Relaxed structures: WMo3

The Mo and W atoms of WMo3 were arranged in different patterns on the sites that they share. All patterns used one cell of 8 atoms, and the atoms and the lattice relaxed.

WMo3 (C2/m), Immm order, relaxed in PBEsol (Quantum ESPRESSO):
{"group": "C2/m", "cell": {"a": 5.421, "b": 8.875, "c": 3.133, "beta": 125.24}, "sites": [["Mo", "2c", 0, 0, 0.5], ["Mo", "4g", 0, 0.2499, 0], ["W", "2d", 0, 0.5, 0.5]]}

WMo3 (C2/m), R-3m order, relaxed in PBEsol (Quantum ESPRESSO):
{"group": "C2/m", "cell": {"a": 5.421, "b": 8.874, "c": 2.714, "beta": 109.43}, "sites": [["Mo", "2d", 0, 0.5, 0.5], ["Mo", "4e", 0.25, 0.25, 0], ["W", "2c", 0, 0, 0.5]]}
